Computed properties of Au3Pd2 (Immm)

Au3Pd2 was modelled from Au3Cu2 (Immm) by replacing Cu by Pd.

Method
Structure relaxed by PBEsol in our DFT code. Also run on that structure: MVS (VASP). Relaxed separately: the hybrid HSE06 (our DFT code) and the machine-learned potential SevenNet-0.

Computing times, on virtual CPUs of a shared AMD EPYC server
Method | k-points | One run
PBEsol (our DFT code) | 12×12×12 | 63 s on 1 CPU
MVS (VASP) | 12×12×12 | not given
r2SCAN (our DFT code) | 12×12×12 | 66 s on 1 CPU
HSE06 (our DFT code) | 10×10×10 | 58 s on 12 CPUs
HSE12 (our DFT code) | 10×10×10 | 50 s on 12 CPUs
SevenNet-0 | n/a | under 1 s on 1 CPU
PBEsol+DMFT (w2dynamics) | 12×12×12 | not given
One run is the wall time to compute the 5-atom cell from scratch, at fixed geometry with those k-points, plus any analysis of its bands, orbitals and charges, which differs between methods. DMFT's k-points and times are for primitive cells, which can have fewer atoms, and one run covers its bands and all the iterations of its loop.

The cell's proportions changed by 23% as it relaxed. PBEsol: This metal's shear constants change too much with the k-mesh or smearing to give. HSE06 tends to make a metal's bands too wide and its moments too large, so a GGA is often nearer to measurement. MVS is the meta-GGA “made very simple”, a forerunner of SCAN. The density of states is a broadened average over interpolated bands, and can be 20% or more from the value at the Fermi level itself.

Structure
data_Au3Pd2
_symmetry_space_group_name_H-M 'Immm'
_symmetry_Int_Tables_number 71
_cell_length_a 2.875
_cell_length_b 3.929
_cell_length_c 14.132
_cell_angle_alpha 90
_cell_angle_beta 90
_cell_angle_gamma 90
loop_
_atom_site_label
_atom_site_fract_x
_atom_site_fract_y
_atom_site_fract_z
Pd1 0 0 0.4007
Au1 0 0 0
Au2 0 0 0.1988

Stability
At 0 K, PBEsol finds no imaginary vibration at the zone centre.

Properties
Property | PBEsol | HSE06 | SevenNet-0 | MVS
Formation energy (eV/atom) | −0.087 | −0.135 | −0.088 | n/a
Volume per atom (Å³) | 15.96 | 16.46 | 17.06 | n/a
Bulk modulus (GPa) | 186 | n/a | 144 | n/a
Density of states at E_F (states/eV per atom) | 0.42 | 0.23 | n/a | 0.29
Highest phonon at Γ (cm⁻¹) | 181 | 171 | 131 | n/a

It has no band gap in PBEsol, and the states at the Fermi level are mainly Pd d and Au d. It has none in HSE06 or HSE12 either. Dynamical mean-field theory (PBEsol+DMFT in w2dynamics; U = 5.1 eV and J = 0.7 eV on Pd d) describes the paramagnet at 600 K. Such results depend on U and J. The paramagnet is a Fermi liquid. It has a mass enhancement of 1.0 and no large unscreened d moment.